Ti3V3C2N4 (P3m1)

The starting structure is that of TiN (Fm-3m), with 1/3 of the N replaced by C and 1/2 of the Ti replaced by V in one ordered arrangement.

Method
We optimised the atoms and lattice with plane-wave r2SCAN in our DFT code, keeping the symmetry. For comparison we relaxed it with the hybrid HSE06 (our DFT code) and PBEsol (our DFT code).

Computing times, on virtual CPUs of a shared AMD EPYC server
Method | k-points | One run
r2SCAN (our DFT code) | 12×12×2 | 38 s on 1 CPU
r2SCAN (VASP) | 12×12×2 | not given
PBEsol (our DFT code) | 12×12×2 | 31 s on 1 CPU
r2SCAN+SOC (our DFT code) | 12×12×2 | 2.2 min on 1 CPU
HSE06 (our DFT code) | 11×11×2 | 59 s on 4 CPUs
One run is the wall time to compute the 12-atom cell from scratch, at fixed geometry with those k-points, plus any analysis of its bands, orbitals and charges, which differs between methods.

The formation energy's elemental references include diamond-cubic C. HSE06 tends to make a metal's bands too wide and its moments too large, so a GGA is often nearer to measurement. The density of states is a broadened average over interpolated bands, and can be 20% or more from the value at the Fermi level itself.

Properties
Property | r2SCAN | HSE06 | PBEsol
Formation energy (eV/atom) | −1.329 | −1.241 | −1.293
Volume per atom (Å³) | 9.19 | 9.00 | 9.00
Bulk modulus (GPa) | n/a | n/a | 311
Density of states within 0.4 eV of E_F (states/eV per atom) | 0.46 | 0.32 | 0.47
Shear modulus (GPa) | n/a | n/a | 204
Debye temperature from elasticity (K) | n/a | n/a | 941

It has no band gap in r2SCAN, and the states at the Fermi level are mainly V d and Ti d. It has none in HSE06 either.

Stability
At 0 K, PBEsol finds an imaginary vibration in a supercell of 600 atoms, which may only come from too few k-points.

Structure
Trigonal, P3m1 (No. 156), with a = 2.961 Å, c = 14.526 Å
C 1b (1/3, 2/3, 0.4102), 1a (0, 0, 0.7552)
N 1c (2/3, 1/3, 0.0853), 1a (0, 0, 0.2461), 1c (2/3, 1/3, 0.5830), 1b (1/3, 2/3, 0.9200)
Ti 1a (0, 0, 0.0036), 1a (0, 0, 0.4947), 1b (1/3, 2/3, 0.6713)
V 1b (1/3, 2/3, 0.1646), 1c (2/3, 1/3, 0.3330), 1c (2/3, 1/3, 0.8330)